PtNiC (Fdd2)

The starting structure is that of IrCuB (Fdd2), with Cu replaced by Ni, B replaced by C, and Ir replaced by Pt.

Method
VASP relaxed the atoms and the lattice in PBE, with PBE PAW potentials (C, Ni_pv, Pt), a 520 eV cutoff, Gaussian smearing of 0.1 eV and 6×6×6 k-points along the computed cell's own vectors. The spins are collinear and spin–orbit coupling is left out, so no moment has an orbital part. An atom's moment is the part within a sphere round it, so the atoms' moments needn't add up to the cell's.

Computing times, on virtual CPUs of a shared Intel Xeon server
Method | k-points | Work | Runs | Total CPU time
PBE (VASP) | 6×6×6 | 1 cell of 12 atoms, relaxed | 8 | 2.8 h
A total includes any relaxation, mostly from another method's geometry, and further runs for band edges, spin states, other properties or references, whose cells and meshes can differ.

The atoms moved far, or the cell changed much in shape, as it relaxed. So its bonds may not be those of the starting structure. The PBE formation energy is against the pure elements, each relaxed by the same method, and has no fitted corrections. In a test on known compounds, such values lay typically 0.05 eV per atom from measured enthalpies, and over 0.18 in one case of ten.

Structure
The crystal is orthorhombic (Fdd2). Its 12-atom cell in JSON:
{"lattice_angstrom": [[0.0, 5.1609, 3.1211], [4.2552, 0.0, 3.1211], [4.2552, 5.1609, 0.0]], "species": ["C", "C", "C", "C", "Ni", "Ni", "Ni", "Ni", "Pt", "Pt", "Pt", "Pt"], "fractional": [[0.0585, 0.5155, 0.9512], [0.7752, 0.2988, 0.7345], [0.5155, 0.0585, 0.4748], [0.2988, 0.7752, 0.1915], [0.8031, 0.2575, 0.0268], [0.2232, 0.3374, 0.4469], [0.3374, 0.2232, 0.9925], [0.2575, 0.8031, 0.9126], [0.7556, 0.8346, 0.9239], [0.7641, 0.3261, 0.4154], [0.3261, 0.7641, 0.4944], [0.8346, 0.7556, 0.4859]]}

Spin moments in μB, in the same order of atoms:
PBE: 0.00 0.00 0.00 0.00 0.00 0.00 0.00 0.00 0.00 0.00 0.00 0.00

Results
Property | Method and value
Net spin moment of the 12-atom cell | PBE gives 0.00 μB
Formation energy | PBE gives 0.443 eV/atom
Volume | PBE gives 11.42 Å³ per atom

In PBE the state given has no atom with a moment of 0.1 μB or more, and no gap or one of under 0.1 eV. Its spins started with sizes of 1.5 μB on Ni. The crystal was first relaxed from a start with parallel spins, and two other patterns of signs were then tried at that geometry. Both ended with much the same moments as the first. An order that wasn't tried may lie lower. The relaxation kept the symmetry of the atoms and their starting spins. Any distortions of under 0.02 Å were then averaged out.

As the formation energy is positive, the crystal is unstable against its elements in this method.